Computed properties of BaCd2F6 (Immm)

This crystal was derived from SrPb2F6 (Immm) by replacing Sr by Ba, then replacing Pb by Cd.

Our DFT code relaxed the cell in r2SCAN, with our DFT code's soft PAW datasets, plane waves to 500 eV, Gaussian smearing of 0.02 eV. That geometry also served for the hybrid HSE06 (our DFT code). A copy was also relaxed with PBEsol (our DFT code).

Computing times, on virtual CPUs of a shared AMD EPYC server
Method | k-points | One run
r2SCAN (our DFT code) | 6×6×6 | 42 s on 1 CPU
PBEsol (our DFT code) | 6×6×6 | 28 s on 1 CPU
r2SCAN+rVV10 (our DFT code) | 6×6×6 | 30 s on 1 CPU
OFR2 (VASP) | 6×6×6 | not given
HSE06 (our DFT code) | 3×3×3 | 36 s on 1 CPU
DD-r2SCANH (our DFT code) | 3×3×3 | 50 s on 1 CPU
HSE06+BSE (VASP) | 5×5×5 | not given
One run is the wall time to compute the 9-atom cell from scratch, at fixed geometry with those k-points, plus any analysis of its bands, orbitals and charges, which differs between methods. One run of DD-r2SCANH (our DFT code) leaves out the run for its permittivity. The time of a method with +BSE in its name includes its semilocal bands and screening, but not the run whose gap it borrows.

A machine-learned potential finds that this structure, once disturbed, distorts and gains at least 44 meV per atom.

The crystal is orthorhombic (Immm). Its primitive cell in extended XYZ format, in Å:
9
Lattice="-4.0454 0 0 0 5.7342 0 2.0227 -2.8671 -5.8576" pbc="T T T"
F -2.023 4.123 0
F -2.023 1.611 0
F -2.023 -1.324 -3.754
F 0 4.191 -2.103
F -2.023 1.324 -3.754
F 0 1.543 -2.103
Ba 0 0 0
Cd -2.023 2.867 -2.001
Cd 0 0 -3.856

Property | Method and value
Band gap (eV) | r2SCAN gives 4.40, HSE06 gives 5.78, PBEsol gives 3.62
Formation energy (eV/atom) | r2SCAN gives −2.992, PBEsol gives −2.692
Volume per atom (Å³) | r2SCAN gives 15.10, PBEsol gives 14.95
Mean static permittivity | r2SCAN gives 9.5, PBEsol gives 10.6
Bulk modulus (GPa) | PBEsol gives 86

In r2SCAN the gap is indirect; the valence edge is mainly F p; the conduction edge is mainly Cd s and Ba s. The hybrid DD-r2SCANH in our DFT code disagrees on the band gap, giving 8.54 eV. Excitons were added by the Bethe-Salpeter equation (HSE06+BSE, in VASP), on PBEsol bands moved rigidly to the gap of HSE06. In tests, such excitons' binding energies lay up to 35% above those of published calculations. The ions are held still. In a polar crystal their screening weakens the real binding, at times severalfold if it is well under 1 eV. The equation's k-mesh and limited bands can put its refractive index 5% off, or 10% near the absorption edge. HSE06's gap is often 1 to 3 eV too narrow in a wide-gap crystal, and about 1 eV in a thin film, which puts the excitons too low by as much, and an index up to 15% too high. In HSE06+BSE, the lowest direct exciton's binding energy is 0.95 eV and the mean refractive index at 589 nm is 1.67. The binding energy counts from the smallest direct gap, and that exciton is dark or weak.

At 0 K, r2SCAN finds no imaginary vibration at the zone centre, though the machine-learned potential PET-MAD-S 1.6 finds it unstable, with imaginary vibration in a supercell of 72 atoms (down to 35i cm⁻¹).